Relaxed structures: RbK2Cu3As2

In RbK2Cu3As2, every As atom was replaced by P, Sb or Bi. Each began in the structure of RbK2Cu3As2, and the atoms and the lattice relaxed within its symmetry.

RbK2Cu3As2 (R-3m), relaxed in PBEsol:
{"group": "R-3m", "cell": {"a": 5.716, "c": 20.56}, "sites": [["As", "6c", 0, 0, 0.2467], ["Cu", "9d", 0, 0.5, 0.5], ["K", "6c", 0, 0, 0.4114], ["Rb", "3a", 0, 0, 0]]}

RbK2Cu3P2 (R-3m), relaxed in PBEsol:
{"group": "R-3m", "cell": {"a": 5.637, "c": 19.998}, "sites": [["Cu", "9d", 0, 0.5, 0.5], ["K", "6c", 0, 0, 0.4091], ["P", "6c", 0, 0, 0.2429], ["Rb", "3a", 0, 0, 0]]}

RbK2Cu3Sb2 (R-3m), relaxed in PBEsol:
{"group": "R-3m", "cell": {"a": 5.95, "c": 21.706}, "sites": [["Cu", "9d", 0, 0.5, 0.5], ["K", "6c", 0, 0, 0.4161], ["Rb", "3a", 0, 0, 0], ["Sb", "6c", 0, 0, 0.2507]]}

RbK2Cu3Sb2 (R-3m), relaxed in r2SCAN:
{"group": "R-3m", "cell": {"a": 6.047, "c": 21.903}, "sites": [["Cu", "9d", 0, 0.5, 0.5], ["K", "6c", 0, 0, 0.4154], ["Rb", "3a", 0, 0, 0], ["Sb", "6c", 0, 0, 0.2493]]}

RbK2Cu3Bi2 (R-3m), relaxed in PBEsol:
{"group": "R-3m", "cell": {"a": 6.018, "c": 22.076}, "sites": [["Bi", "6c", 0, 0, 0.2536], ["Cu", "9d", 0, 0.5, 0.5], ["K", "6c", 0, 0, 0.4187], ["Rb", "3a", 0, 0, 0]]}

RbK2Cu3Bi2 (R-3m), relaxed in r2SCAN:
{"group": "R-3m", "cell": {"a": 6.112, "c": 22.274}, "sites": [["Bi", "6c", 0, 0, 0.2522], ["Cu", "9d", 0, 0.5, 0.5], ["K", "6c", 0, 0, 0.4179], ["Rb", "3a", 0, 0, 0]]}

RbK2Cu3Sb2 (R-3m), held on the lattice of RbK2Cu3As2, relaxed in HSE06:
{"group": "R-3m", "cell": {"a": 5.889, "c": 20.75}, "sites": [["Cu", "9d", 0, 0.5, 0.5], ["K", "6c", 0, 0, 0.4162], ["Rb", "3a", 0, 0, 0], ["Sb", "6c", 0, 0, 0.2548]]}

RbK2Cu3Sb2 (R-3m), held on the lattice of RbK2Cu3As2, relaxed in PBEsol:
{"group": "R-3m", "cell": {"a": 5.716, "c": 20.56}, "sites": [["Cu", "9d", 0, 0.5, 0.5], ["K", "6c", 0, 0, 0.418], ["Rb", "3a", 0, 0, 0], ["Sb", "6c", 0, 0, 0.2568]]}

RbK2Cu3Sb2 (R-3m), held on the lattice of RbK2Cu3As2, relaxed in r2SCAN:
{"group": "R-3m", "cell": {"a": 5.788, "c": 20.709}, "sites": [["Cu", "9d", 0, 0.5, 0.5], ["K", "6c", 0, 0, 0.4176], ["Rb", "3a", 0, 0, 0], ["Sb", "6c", 0, 0, 0.2555]]}
